Relaxed structures: Ba5In4S7Te4

Biaxial strain was applied to Ba5In4S7Te4 in the (001) plane. Positive strain is tensile. The atoms and the rest of the lattice relaxed, so that the only stress is the imposed one.

Ba5In4S7Te4 (Imm2), relaxed in PBEsol (VASP):
{"group": "Imm2", "cell": {"a": 4.358, "b": 38.703, "c": 7.293}, "sites": [["Ba", "2b", 0, 0.5, 0.8486], ["Ba", "4d", 0, 0.3157, 0.4966], ["Ba", "4d", 0, 0.3865, 0.998], ["In", "4d", 0, 0.0545, 0.8556], ["In", "4d", 0, 0.1982, 0.4732], ["S", "2a", 0, 0, 0.0331], ["S", "4d", 0, 0.0525, 0.5183], ["S", "4d", 0, 0.1516, 0.2417], ["S", "4d", 0, 0.158, 0.7297], ["Te", "4d", 0, 0.2586, 0.8972], ["Te", "4d", 0, 0.4095, 0.4994]]}

Ba5In4S7Te4 (Imm2), -1% biaxial strain in the (001) plane, relaxed in PBEsol (VASP):
{"group": "Imm2", "cell": {"a": 4.314, "b": 38.318, "c": 7.356}, "sites": [["Ba", "2b", 0, 0.5, 0.8466], ["Ba", "4d", 0, 0.3158, 0.498], ["Ba", "4d", 0, 0.3864, 0.9993], ["In", "4d", 0, 0.0546, 0.8544], ["In", "4d", 0, 0.1985, 0.4736], ["S", "2a", 0, 0, 0.0322], ["S", "4d", 0, 0.0523, 0.5201], ["S", "4d", 0, 0.1515, 0.2439], ["S", "4d", 0, 0.1582, 0.7289], ["Te", "4d", 0, 0.2578, 0.8923], ["Te", "4d", 0, 0.4092, 0.5008]]}

Ba5In4S7Te4 (Imm2), +1% biaxial strain in the (001) plane, relaxed in PBEsol (VASP):
{"group": "Imm2", "cell": {"a": 4.401, "b": 39.092, "c": 7.233}, "sites": [["Ba", "2b", 0, 0.5, 0.8502], ["Ba", "4d", 0, 0.3157, 0.4953], ["Ba", "4d", 0, 0.3866, 0.9968], ["In", "4d", 0, 0.0543, 0.8564], ["In", "4d", 0, 0.1978, 0.4731], ["S", "2a", 0, 0, 0.0337], ["S", "4d", 0, 0.0526, 0.5163], ["S", "4d", 0, 0.1517, 0.2396], ["S", "4d", 0, 0.1578, 0.7308], ["Te", "4d", 0, 0.2595, 0.9025], ["Te", "4d", 0, 0.41, 0.498]]}

Ba5In4S7Te4 (Imm2), +2% biaxial strain in the (001) plane, relaxed in PBEsol (VASP):
{"group": "Imm2", "cell": {"a": 4.445, "b": 39.479, "c": 7.177}, "sites": [["Ba", "2a", 0, 0, 0.8511], ["Ba", "4d", 0, 0.1133, 0.9957], ["Ba", "4d", 0, 0.1842, 0.4941], ["In", "4d", 0, 0.3028, 0.4729], ["In", "4d", 0, 0.4459, 0.8569], ["S", "2b", 0, 0.5, 0.034], ["S", "4d", 0, 0.3426, 0.732], ["S", "4d", 0, 0.3483, 0.2374], ["S", "4d", 0, 0.4473, 0.5142], ["Te", "4d", 0, 0.0895, 0.4967], ["Te", "4d", 0, 0.2395, 0.9082]]}

Ba5In4S7Te4 (Imm2), +2% biaxial strain in the (001) plane, other dimensions held, relaxed in PBEsol (VASP):
{"group": "Imm2", "cell": {"a": 4.445, "b": 39.479, "c": 7.293}, "sites": [["Ba", "2a", 0, 0, 0.8509], ["Ba", "4d", 0, 0.1134, 0.997], ["Ba", "4d", 0, 0.1836, 0.4955], ["In", "4d", 0, 0.3026, 0.472], ["In", "4d", 0, 0.4461, 0.8569], ["S", "2b", 0, 0.5, 0.0343], ["S", "4d", 0, 0.342, 0.7298], ["S", "4d", 0, 0.3483, 0.2401], ["S", "4d", 0, 0.4475, 0.5186], ["Te", "4d", 0, 0.0894, 0.4953], ["Te", "4d", 0, 0.2396, 0.903]]}
